Computed properties of SrPdZn (P-6m2)

This crystal was modelled from SrRhZn (P-6m2) by replacing Rh by Pd.

How was it computed?
The geometry is from r2SCAN (our DFT code, 500 eV cutoff) under symmetry constraints. Values from the hybrid HSE06 (our DFT code) follow a separate relaxation.

Computing times, on virtual CPUs of a shared Intel Xeon server
Method | k-points | One run
r2SCAN (our DFT code) | 11×11×9 | 68 s on 1 CPU
MS2 (GPAW) | 11×11×9 | not given
HSE06 (our DFT code) | 9×9×7 | 1.7 min on 4 CPUs
HSEsol (our DFT code) | 9×9×7 | 1.7 min on 4 CPUs
One run is the wall time to compute the 3-atom cell from scratch, at fixed geometry with those k-points, plus any analysis of its bands, orbitals and charges, which differs between methods.

The plasma energy is the unscreened one, from the bands' slopes on the Fermi surface, which was sampled on a fine grid of its own, and not on the k-mesh. It is not the plasmon's energy, which is shifted by transitions between bands. Among metals that have been measured, Drude fits to optical data mostly come within 10% of such values for simple and noble metals. They are up to about 40% lower for transition metals and their compounds, and lower still for strongly correlated ones. The mean over directions is a root mean square. The resistivity is only the part that phonons cause in a perfect, ordered crystal, by the Boltzmann equation with harmonic phonons and no thermal expansion. In tests, half of 74 compounds measured 1.1 to 2 times r2SCAN's value, or 1.2 to 2.1 times PBEsol's, in part from their defects. A quarter measured more, carbides often several times as much, and a few about a third less than was computed. The mean over directions is the inverse of the mean conductivity, and is near a polycrystal's value. HSE06 tends to make a metal's bands too wide and its moments too large, so a GGA is often nearer to measurement.

Where are the atoms?
The crystal is hexagonal, P-6m2 (No. 187), with a = 4.386 Å, c = 4.317 Å. Its sites are Zn 1f (2/3, 1/3, 1/2); Sr 1a (0, 0, 0); Pd 1d (1/3, 2/3, 1/2).

What is known of its stability?
At 0 K, r2SCAN finds no imaginary vibration in a supercell of 144 atoms.

What does the calculation predict?
Property | Method and value
Formation energy (eV/atom) | r2SCAN gives −0.568, HSE06 gives −0.605
Volume per atom (Å³) | r2SCAN gives 23.97, HSE06 gives 24.63
Resistivity from phonons at 300 K (mean over directions), in μΩ cm | r2SCAN gives 10.16
Drude plasma energy (mean over directions), in eV | r2SCAN gives 5.26

It has no band gap in r2SCAN. It has none in HSE06 or HSEsol either. mBEEF in the program VASP has no result, as its relaxation didn't settle in 14 steps.